Crystal record: RbNaBi2Ti4O12 (Amm2)

This crystal was built from KNaBi2Ti4O12 (Amm2) by replacing K by Rb.

The geometry is from HSE06 (VASP, 520 eV cutoff) under symmetry constraints. Single-point runs followed with mBEEF (VASP). Values from r2SCAN (VASP) and the machine-learned potential SevenNet-0 follow a separate relaxation.

Computing times, on virtual CPUs of a shared Intel Xeon server
Method | k-points | One run
HSE06 (VASP) | 2×2×2 | 9.5 min on 16 CPUs
r2SCAN (VASP) | 3×4×4 | 8.1 min on 2 CPUs
mBEEF (VASP) | 3×4×4 | 5.9 min on 2 CPUs
LAK (VASP) | 3×4×4 | 7.2 min on 2 CPUs
SevenNet-0 | n/a | under 1 s on 1 CPU
One run is the wall time to compute the 20-atom cell from scratch, at fixed geometry with those k-points, plus any analysis of its bands, orbitals and charges, which differs between methods. Semilocal runs correct the energies, forces and stresses of HSE06 (VASP) for a coarse k-mesh, and a single run's time leaves them out.

Spin-orbit coupling is left out of the properties listed below, though the crystal holds Bi. mBEEF is a meta-GGA that was fitted to molecules, solids and adsorption together. mBEEF typically makes a semiconductor's gap 0.5 eV too narrow. The HSE06 k-mesh is coarse, which can put its gap about 0.1 eV off.

Property | Method and value
Band gap (eV) | HSE06 gives 4.10, r2SCAN gives 2.91, mBEEF gives 3.06
Formation energy (eV/atom) | HSE06 gives −2.533, r2SCAN gives −2.665, SevenNet-0 gives −2.465
Volume per atom (Å³) | HSE06 gives 13.48, r2SCAN gives 13.17, SevenNet-0 gives 14.11

In HSE06 the gap is nearly direct; the conduction edge is mainly Ti d and Bi p.

At 0 K, SevenNet-0 finds a vibration that is very soft or unstable.

The crystal is orthorhombic (Amm2). Its primitive cell in POSCAR format:
RbNaBi2Ti4O12
1.0
7.5806 0 0
0 3.7796 4.7035
0 -3.7796 4.7035
O Na Rb Ti Bi
12 1 1 4 2
Direct
0.2438 0.7149 0.7149
0.7562 0.7149 0.7149
0.2615 0.2013 0.2013
0.7385 0.2013 0.2013
0 0.476 0.9564
0 0.9564 0.476
0.5 0.9566 0.4446
0.5 0.4446 0.9566
0.2651 0.2107 0.6825
0.7349 0.6825 0.2107
0.7349 0.2107 0.6825
0.2651 0.6825 0.2107
0.5 0.5432 0.5432
0 0.995 0.995
0.2553 0.5114 0.0199
0.7447 0.0199 0.5114
0.7447 0.5114 0.0199
0.2553 0.0199 0.5114
0 0.5799 0.5799
0.5 0.0634 0.0634

Rb has 8 O at 2.77 to 2.87 Å; Na has 8 O at 2.44 to 2.68 Å; Ti has 5 O at 1.71 to 1.99 Å.